Relaxed structures: Lu4Ir2AgAuC2

Shear strain was applied to Lu4Ir2AgAuC2 between [100] and [001]. The strain is the decrease of the right angle between them, in hundredths of a radian. Indices refer to the conventional cell of the ordered crystal (I4/mmm). On the tetragonal axes of the simpler crystal in which Ag and Au aren't told apart, [001] is of the type <001> and [100] is of the type <110>. Only the atoms relaxed in the strained cells.

Lu4Ir2AgAuC2 (I4/mmm), relaxed in HSE06:
{"group": "I4/mmm", "cell": {"a": 6.908, "c": 7.651}, "sites": [["Ag", "2a", 0, 0, 0], ["Au", "2b", 0, 0, 0.5], ["C", "4d", 0, 0.5, 0.25], ["Ir", "4c", 0, 0.5, 0], ["Lu", "8f", 0.25, 0.25, 0.25]]}

Lu4Ir2AgAuC2 (I4/mmm), relaxed in HISS:
{"group": "I4/mmm", "cell": {"a": 6.903, "c": 7.618}, "sites": [["Ag", "2a", 0, 0, 0], ["Au", "2b", 0, 0, 0.5], ["C", "4d", 0, 0.5, 0.25], ["Ir", "4c", 0, 0.5, 0], ["Lu", "8f", 0.25, 0.25, 0.25]]}

Lu4Ir2AgAuC2 (I4/mmm), +1.12% shear strain between [100] and [001], relaxed in r2SCAN:
{"group": "C2/m", "cell": {"a": 10.233, "b": 6.857, "c": 6.857, "beta": 131.43}, "sites": [["Ag", "2b", 0, 0.5, 0], ["Au", "2c", 0, 0, 0.5], ["C", "4i", 0.25, 0.5, 0.75], ["Ir", "2a", 0, 0, 0], ["Ir", "2d", 0, 0.5, 0.5], ["Lu", "4e", 0.25, 0.25, 0], ["Lu", "4f", 0.25, 0.25, 0.5]]}

Lu4Ir2AgAuC2 (I4/mmm), +1.12% shear strain between [100] and [001], relaxed in PBEsol:
{"group": "C2/m", "cell": {"a": 10.175, "b": 6.782, "c": 6.782, "beta": 131.16}, "sites": [["Ag", "2b", 0, 0.5, 0], ["Au", "2c", 0, 0, 0.5], ["C", "4i", 0.25, 0.5, 0.75], ["Ir", "2a", 0, 0, 0], ["Ir", "2d", 0, 0.5, 0.5], ["Lu", "4e", 0.25, 0.25, 0], ["Lu", "4f", 0.25, 0.25, 0.5]]}

Lu4Ir2AgAuC2 (I4/mmm), +1.12% shear strain between [100] and [001], relaxed in HSE06:
{"group": "C2/m", "cell": {"a": 10.252, "b": 6.908, "c": 6.909, "beta": 131.72}, "sites": [["Ag", "2b", 0, 0.5, 0], ["Au", "2c", 0, 0, 0.5], ["C", "4i", 0.25, 0.5, 0.75], ["Ir", "2a", 0, 0, 0], ["Ir", "2d", 0, 0.5, 0.5], ["Lu", "4e", 0.25, 0.25, 0], ["Lu", "4f", 0.25, 0.25, 0.5]]}

Lu4Ir2AgAuC2 (I4/mmm), +1.12% shear strain between [100] and [001], relaxed in HISS:
{"group": "C2/m", "cell": {"a": 10.223, "b": 6.903, "c": 6.904, "beta": 131.83}, "sites": [["Ag", "2b", 0, 0.5, 0], ["Au", "2c", 0, 0, 0.5], ["C", "4i", 0.25, 0.5, 0.75], ["Ir", "2a", 0, 0, 0], ["Ir", "2d", 0, 0.5, 0.5], ["Lu", "4e", 0.25, 0.25, 0], ["Lu", "4f", 0.25, 0.25, 0.5]]}

Lu4Ir2AgAuC2 (I4/mmm), +2.25% shear strain between [100] and [001], relaxed in r2SCAN:
{"group": "C2/m", "cell": {"a": 10.176, "b": 6.857, "c": 6.857, "beta": 131.07}, "sites": [["Ag", "2b", 0, 0.5, 0], ["Au", "2c", 0, 0, 0.5], ["C", "4i", 0.25, 0.5, 0.7501], ["Ir", "2a", 0, 0, 0], ["Ir", "2d", 0, 0.5, 0.5], ["Lu", "4e", 0.25, 0.25, 0], ["Lu", "4f", 0.25, 0.25, 0.5]]}

Lu4Ir2AgAuC2 (I4/mmm), +2.25% shear strain between [100] and [001], relaxed in PBEsol:
{"group": "C2/m", "cell": {"a": 10.118, "b": 6.782, "c": 6.783, "beta": 130.79}, "sites": [["Ag", "2b", 0, 0.5, 0], ["Au", "2c", 0, 0, 0.5], ["C", "4i", 0.25, 0.5, 0.7501], ["Ir", "2a", 0, 0, 0], ["Ir", "2d", 0, 0.5, 0.5], ["Lu", "4e", 0.25, 0.25, 0], ["Lu", "4f", 0.25, 0.25, 0.5]]}

Lu4Ir2AgAuC2 (I4/mmm), +2.25% shear strain between [100] and [001], relaxed in HSE06:
{"group": "C2/m", "cell": {"a": 10.194, "b": 6.908, "c": 6.909, "beta": 131.37}, "sites": [["Ag", "2b", 0, 0.5, 0], ["Au", "2c", 0, 0, 0.5], ["C", "4i", 0.25, 0.5, 0.7501], ["Ir", "2a", 0, 0, 0], ["Ir", "2d", 0, 0.5, 0.5], ["Lu", "4e", 0.25, 0.25, 0], ["Lu", "4f", 0.25, 0.25, 0.5]]}

Lu4Ir2AgAuC2 (I4/mmm), +2.25% shear strain between [100] and [001], relaxed in HISS:
{"group": "C2/m", "cell": {"a": 10.165, "b": 6.903, "c": 6.904, "beta": 131.48}, "sites": [["Ag", "2b", 0, 0.5, 0], ["Au", "2c", 0, 0, 0.5], ["C", "4i", 0.25, 0.5, 0.7501], ["Ir", "2a", 0, 0, 0], ["Ir", "2d", 0, 0.5, 0.5], ["Lu", "4e", 0.25, 0.25, 0], ["Lu", "4f", 0.25, 0.25, 0.5]]}

Lu4Ir2AgAuC2 (I4/mmm), +3.38% shear strain between [100] and [001], relaxed in r2SCAN:
{"group": "C2/m", "cell": {"a": 10.118, "b": 6.857, "c": 6.858, "beta": 130.7}, "sites": [["Ag", "2b", 0, 0.5, 0], ["Au", "2c", 0, 0, 0.5], ["C", "4i", 0.25, 0.5, 0.7501], ["Ir", "2a", 0, 0, 0], ["Ir", "2d", 0, 0.5, 0.5], ["Lu", "4e", 0.25, 0.25, 0], ["Lu", "4f", 0.25, 0.25, 0.5]]}

Lu4Ir2AgAuC2 (I4/mmm), +3.38% shear strain between [100] and [001], relaxed in PBEsol:
{"group": "C2/m", "cell": {"a": 10.061, "b": 6.782, "c": 6.783, "beta": 130.43}, "sites": [["Ag", "2b", 0, 0.5, 0], ["Au", "2c", 0, 0, 0.5], ["C", "4i", 0.25, 0.5, 0.7501], ["Ir", "2a", 0, 0, 0], ["Ir", "2d", 0, 0.5, 0.5], ["Lu", "4e", 0.25, 0.25, 0], ["Lu", "4f", 0.25, 0.25, 0.5]]}

Lu4Ir2AgAuC2 (I4/mmm), +3.38% shear strain between [100] and [001], relaxed in HSE06:
{"group": "C2/m", "cell": {"a": 10.136, "b": 6.908, "c": 6.909, "beta": 131.01}, "sites": [["Ag", "2b", 0, 0.5, 0], ["Au", "2c", 0, 0, 0.5], ["C", "4i", 0.25, 0.5, 0.7501], ["Ir", "2a", 0, 0, 0], ["Ir", "2d", 0, 0.5, 0.5], ["Lu", "4e", 0.25, 0.25, 0], ["Lu", "4f", 0.25, 0.25, 0.5]]}

Lu4Ir2AgAuC2 (I4/mmm), +3.38% shear strain between [100] and [001], relaxed in HISS:
{"group": "C2/m", "cell": {"a": 10.107, "b": 6.903, "c": 6.904, "beta": 131.12}, "sites": [["Ag", "2b", 0, 0.5, 0], ["Au", "2c", 0, 0, 0.5], ["C", "4i", 0.25, 0.5, 0.7501], ["Ir", "2a", 0, 0, 0], ["Ir", "2d", 0, 0.5, 0.5], ["Lu", "4e", 0.25, 0.25, 0], ["Lu", "4f", 0.25, 0.25, 0.5]]}
